Relaxed structures: InGaSe2

In InGaSe2, every In atom was replaced by Li, Au, Hg or Tl. Each began in the structure of InGaSe2, and the atoms and the lattice relaxed within its symmetry.

LiGaSe2 (Ibam), relaxed in PBE (GPAW):
{"group": "Ibam", "cell": {"a": 6.135, "b": 11.139, "c": 6.16}, "sites": [["Ga", "4b", 0, 0.5, 0.25], ["Li", "4a", 0, 0, 0.25], ["Se", "8j", 0.2221, 0.3783, 0.5]]}

TlGaSe2 (I222), unstable to distortion according to a learned potential, relaxed in PBE (GPAW):
{"group": "I222", "cell": {"a": 6.78, "b": 7.912, "c": 8.18}, "sites": [["Ga", "2b", 0, 0.5, 0.5], ["Ga", "2c", 0, 0, 0.5], ["Se", "8k", 0.2222, 0.1771, 0.3324], ["Tl", "2a", 0, 0, 0], ["Tl", "2d", 0, 0.5, 0]]}

HgGaSe2 (I222), held on the lattice of InGaSe2, relaxed in PBE (GPAW):
{"group": "I222", "cell": {"a": 6.607, "b": 7.978, "c": 8.063}, "sites": [["Ga", "2b", 0, 0.5, 0.5], ["Ga", "2c", 0, 0, 0.5], ["Hg", "2a", 0, 0, 0], ["Hg", "2d", 0, 0.5, 0], ["Se", "8k", 0.2132, 0.166, 0.3107]]}
